Relaxed structures: K2ZnTe2

One point defect at a time was put into K2ZnTe2: Zn vacancy; K interstitial; Cu interstitial. The perfect cell has 30 atoms. Its lattice was held, and the atoms relaxed.

K2ZnTe2 (C2/c), relaxed in r2SCAN+D3(BJ):
{"group": "C2/c", "cell": {"a": 9.963, "b": 13.955, "c": 6.876, "beta": 133.65}, "sites": [["K", "8f", 0.1834, 0.359, 0.6833], ["Te", "8f", 0.1962, 0.1078, 0.6963], ["Zn", "4e", 0, 0, 0.25]]}

A neutral Zn vacancy in K2ZnTe2 (C2/c), 30-atom cell, spin-polarized, relaxed in r2SCAN:
{"group": "C2", "cell": {"a": 10.071, "b": 14.096, "c": 15.69, "beta": 105.92}, "sites": [["K", "4c", 0.0355, 0.3917, 0.1467], ["K", "4c", 0.0427, 0.6058, 0.6459], ["K", "4c", 0.1216, 0.8885, 0.1755], ["K", "4c", 0.1286, 0.106, 0.6908], ["K", "4c", 0.2064, 0.8882, 0.4768], ["K", "4c", 0.2097, 0.1199, 0.9755], ["Te", "4c", 0.0354, 0.6434, 0.1409], ["Te", "4c", 0.0475, 0.353, 0.6486], ["Te", "4c", 0.1182, 0.8533, 0.6845], ["Te", "4c", 0.1213, 0.143, 0.185], ["Te", "4c", 0.2131, 0.1407, 0.4817], ["Te", "4c", 0.2227, 0.8673, 0.9759], ["Zn", "2b", 0, 0.2464, 0.5], ["Zn", "4c", 0.1673, 0.248, 0.3333], ["Zn", "4c", 0.1695, 0.7529, 0.8372]]}

A neutral Zn vacancy in K2ZnTe2 (C2/c), 30-atom cell, spin-polarized, relaxed in PBEsol:
{"group": "C2", "cell": {"a": 9.973, "b": 13.931, "c": 15.553, "beta": 106.05}, "sites": [["K", "4c", 0.0359, 0.3917, 0.1456], ["K", "4c", 0.042, 0.6062, 0.6467], ["K", "4c", 0.1217, 0.8876, 0.1741], ["K", "4c", 0.1298, 0.1067, 0.6915], ["K", "4c", 0.2065, 0.8873, 0.4766], ["K", "4c", 0.2126, 0.1211, 0.9753], ["Te", "4c", 0.0367, 0.6425, 0.1428], ["Te", "4c", 0.0474, 0.3533, 0.6485], ["Te", "4c", 0.1186, 0.854, 0.6847], ["Te", "4c", 0.1214, 0.1426, 0.1845], ["Te", "4c", 0.213, 0.1397, 0.4812], ["Te", "4c", 0.2219, 0.8686, 0.9757], ["Zn", "2b", 0, 0.246, 0.5], ["Zn", "4c", 0.1672, 0.2479, 0.3329], ["Zn", "4c", 0.1683, 0.7526, 0.8376]]}

A neutral Zn vacancy in K2ZnTe2 (C2/c), 30-atom cell, spin-polarized, relaxed in r2SCAN+D3(BJ):
{"group": "C2", "cell": {"a": 9.963, "b": 13.955, "c": 15.527, "beta": 105.98}, "sites": [["K", "4c", 0.036, 0.3917, 0.1464], ["K", "4c", 0.0414, 0.6056, 0.6466], ["K", "4c", 0.1235, 0.8886, 0.1772], ["K", "4c", 0.1295, 0.106, 0.6918], ["K", "4c", 0.2064, 0.8885, 0.4772], ["K", "4c", 0.2072, 0.1201, 0.9753], ["Te", "4c", 0.0375, 0.6424, 0.139], ["Te", "4c", 0.0488, 0.3539, 0.6494], ["Te", "4c", 0.1159, 0.8542, 0.6841], ["Te", "4c", 0.1215, 0.142, 0.1842], ["Te", "4c", 0.2149, 0.1395, 0.4825], ["Te", "4c", 0.2213, 0.8687, 0.9772], ["Zn", "2b", 0, 0.2461, 0.5], ["Zn", "4c", 0.1677, 0.753, 0.838], ["Zn", "4c", 0.168, 0.2479, 0.3333]]}

A neutral K interstitial in K2ZnTe2 (C2/c), 30-atom cell, relaxed in r2SCAN:
{"group": "C2", "cell": {"a": 10.071, "b": 14.096, "c": 15.69, "beta": 105.92}, "sites": [["K", "2b", 0, 0.759, 0.5], ["K", "4c", 0.0396, 0.3899, 0.1411], ["K", "4c", 0.0529, 0.5947, 0.6666], ["K", "4c", 0.1251, 0.8898, 0.1865], ["K", "4c", 0.1261, 0.1108, 0.6882], ["K", "4c", 0.2065, 0.1085, 0.9769], ["K", "4c", 0.2499, 0.4049, 0.5156], ["Te", "4c", 0.0472, 0.6425, 0.1463], ["Te", "4c", 0.05, 0.3544, 0.6553], ["Te", "4c", 0.1202, 0.1416, 0.1827], ["Te", "4c", 0.1234, 0.8621, 0.6912], ["Te", "4c", 0.2136, 0.8574, 0.9829], ["Te", "4c", 0.2165, 0.1407, 0.4812], ["Zn", "2a", 0, 0.7507, 0], ["Zn", "2b", 0, 0.2476, 0.5], ["Zn", "4c", 0.166, 0.2495, 0.33], ["Zn", "4c", 0.1683, 0.7495, 0.8373]]}

A neutral K interstitial in K2ZnTe2 (C2/c), 30-atom cell, relaxed in PBEsol:
{"group": "C2", "cell": {"a": 9.973, "b": 13.931, "c": 15.553, "beta": 106.05}, "sites": [["K", "2b", 0, 0.7587, 0.5], ["K", "4c", 0.0395, 0.3889, 0.141], ["K", "4c", 0.0527, 0.5944, 0.6676], ["K", "4c", 0.125, 0.8889, 0.1866], ["K", "4c", 0.1263, 0.1111, 0.6891], ["K", "4c", 0.2063, 0.1091, 0.9769], ["K", "4c", 0.25, 0.4062, 0.5159], ["Te", "4c", 0.0473, 0.6414, 0.1461], ["Te", "4c", 0.0499, 0.3543, 0.6545], ["Te", "4c", 0.1203, 0.1406, 0.1829], ["Te", "4c", 0.1233, 0.8627, 0.6912], ["Te", "4c", 0.2134, 0.8583, 0.983], ["Te", "4c", 0.2153, 0.1414, 0.4817], ["Zn", "2a", 0, 0.7507, 0], ["Zn", "2b", 0, 0.2485, 0.5], ["Zn", "4c", 0.1672, 0.2494, 0.3302], ["Zn", "4c", 0.1681, 0.7493, 0.8374]]}

A neutral K interstitial in K2ZnTe2 (C2/c), 30-atom cell, relaxed in r2SCAN+D3(BJ):
{"group": "C2", "cell": {"a": 9.963, "b": 13.955, "c": 15.527, "beta": 105.98}, "sites": [["K", "2b", 0, 0.7581, 0.5], ["K", "4c", 0.0398, 0.39, 0.1412], ["K", "4c", 0.0505, 0.5953, 0.665], ["K", "4c", 0.1261, 0.1112, 0.6886], ["K", "4c", 0.1261, 0.8899, 0.1865], ["K", "4c", 0.2058, 0.1087, 0.9768], ["K", "4c", 0.2456, 0.9034, 0.4826], ["Te", "4c", 0.0492, 0.6413, 0.147], ["Te", "4c", 0.0503, 0.3554, 0.6552], ["Te", "4c", 0.1197, 0.1404, 0.1825], ["Te", "4c", 0.1209, 0.864, 0.6905], ["Te", "4c", 0.215, 0.8588, 0.9835], ["Te", "4c", 0.217, 0.139, 0.4824], ["Zn", "2a", 0, 0.7508, 0], ["Zn", "2b", 0, 0.2479, 0.5], ["Zn", "4c", 0.1673, 0.2496, 0.3305], ["Zn", "4c", 0.1676, 0.7495, 0.8371]]}

A neutral Cu interstitial in K2ZnTe2 (C2/c), 30-atom cell, relaxed in r2SCAN:
{"group": "C2", "cell": {"a": 10.071, "b": 14.096, "c": 15.69, "beta": 105.92}, "sites": [["Cu", "2b", 0, 0.7413, 0.5], ["K", "4c", 0.0387, 0.3891, 0.1432], ["K", "4c", 0.0479, 0.5936, 0.6601], ["K", "4c", 0.1254, 0.1073, 0.6862], ["K", "4c", 0.1311, 0.89, 0.1895], ["K", "4c", 0.2052, 0.1125, 0.9793], ["K", "4c", 0.2324, 0.9082, 0.4813], ["Te", "4c", 0.0438, 0.351, 0.6524], ["Te", "4c", 0.0507, 0.6436, 0.1469], ["Te", "4c", 0.0964, 0.8496, 0.6685], ["Te", "4c", 0.1257, 0.144, 0.1878], ["Te", "4c", 0.2082, 0.8599, 0.9745], ["Te", "4c", 0.2437, 0.6576, 0.5066], ["Zn", "2a", 0, 0.7516, 0], ["Zn", "2b", 0, 0.2417, 0.5], ["Zn", "4c", 0.158, 0.7511, 0.8268], ["Zn", "4c", 0.1757, 0.2501, 0.3374]]}

A neutral Cu interstitial in K2ZnTe2 (C2/c), 30-atom cell, relaxed in PBEsol:
{"group": "C2", "cell": {"a": 9.973, "b": 13.931, "c": 15.553, "beta": 106.05}, "sites": [["Cu", "2b", 0, 0.7474, 0.5], ["K", "4c", 0.037, 0.3882, 0.1427], ["K", "4c", 0.0483, 0.5936, 0.6591], ["K", "4c", 0.1252, 0.106, 0.6866], ["K", "4c", 0.1309, 0.8894, 0.1899], ["K", "4c", 0.2058, 0.1137, 0.9798], ["K", "4c", 0.2349, 0.9093, 0.4822], ["Te", "4c", 0.045, 0.3505, 0.6525], ["Te", "4c", 0.0509, 0.6426, 0.1471], ["Te", "4c", 0.0933, 0.8481, 0.6646], ["Te", "4c", 0.1254, 0.1432, 0.1878], ["Te", "4c", 0.207, 0.8612, 0.9727], ["Te", "4c", 0.244, 0.6581, 0.5057], ["Zn", "2a", 0, 0.7519, 0], ["Zn", "2b", 0, 0.2415, 0.5], ["Zn", "4c", 0.1569, 0.751, 0.8251], ["Zn", "4c", 0.1753, 0.2495, 0.3374]]}

A neutral Cu interstitial in K2ZnTe2 (C2/c), 30-atom cell, relaxed in r2SCAN+D3(BJ):
{"group": "C2", "cell": {"a": 9.963, "b": 13.955, "c": 15.527, "beta": 105.98}, "sites": [["Cu", "2b", 0, 0.7452, 0.5], ["K", "4c", 0.0376, 0.3891, 0.1429], ["K", "4c", 0.0483, 0.5936, 0.6596], ["K", "4c", 0.1247, 0.1059, 0.6862], ["K", "4c", 0.131, 0.8901, 0.1894], ["K", "4c", 0.2046, 0.1128, 0.979], ["K", "4c", 0.2333, 0.9089, 0.4815], ["Te", "4c", 0.0461, 0.3514, 0.6529], ["Te", "4c", 0.0524, 0.6423, 0.1478], ["Te", "4c", 0.0944, 0.8504, 0.6668], ["Te", "4c", 0.1238, 0.1427, 0.187], ["Te", "4c", 0.2094, 0.8613, 0.9748], ["Te", "4c", 0.245, 0.6564, 0.5057], ["Zn", "2a", 0, 0.7515, 0], ["Zn", "2b", 0, 0.2417, 0.5], ["Zn", "4c", 0.1579, 0.751, 0.8266], ["Zn", "4c", 0.1751, 0.2499, 0.3372]]}
